Crystal record: TaWS2Se2 (Cm)

The starting structure is that of WS2 (P6_3/mmc), with 1/2 of the S replaced by Se and 1/2 of the W replaced by Ta in one ordered arrangement.

Method
The geometry is from PBE+D3(BJ) (GPAW, 500 eV cutoff) under symmetry constraints.

Computing times, on virtual CPUs of a shared server
Method | k-points | One run
PBE+D3(BJ) (GPAW) | 9×6×9 | 16 min on 8 CPUs
r2SCAN (VASP) | 9×6×9 | not given
One run is the wall time to compute the 12-atom cell from scratch, at fixed geometry with those k-points, plus any analysis of its bands, orbitals and charges, which differs between methods.

The density of states is a broadened average over interpolated bands, and can be 20% or more from the value at the Fermi level itself. The orbitals' densities at the program's own Fermi level add up to more than the PBE+D3(BJ) density of states. Two such values in three are over 10% too low, and some by half. The formation energy's elemental references include the S8 molecule.

Structure
{"space_group": "Cm (No. 8)", "abc_angstrom": [25.271, 3.293, 5.708], "angles": [90, 102.97, 90], "sites": [["S", "2a", 0.0587, 0, 0.3939], ["S", "2a", 0.9395, 0, 0.615], ["S", "2a", 0.5601, 0, 0.8852], ["S", "2a", 0.8129, 0, 0.4885], ["Se", "2a", 0.1916, 0, 0.5236], ["Se", "2a", 0.4446, 0, 0.1081], ["Se", "2a", 0.3079, 0, 0.9729], ["Se", "2a", 0.6901, 0, 0.0173], ["Ta", "2a", 0.8763, 0, 0.2217], ["Ta", "2a", 0.6207, 0, 0.2884], ["W", "2a", 0.3761, 0, 0.7033], ["W", "2a", 0.1215, 0, 0.7821]]}

Properties
Property | PBE+D3(BJ)
Formation energy (eV/atom) | −0.862
Volume per atom (Å³) | 19.29
Density of states within 0.4 eV of E_F (states/eV per atom) | 0.44

It has no band gap in PBE+D3(BJ), and the states at the Fermi level are mainly W d and Ta d.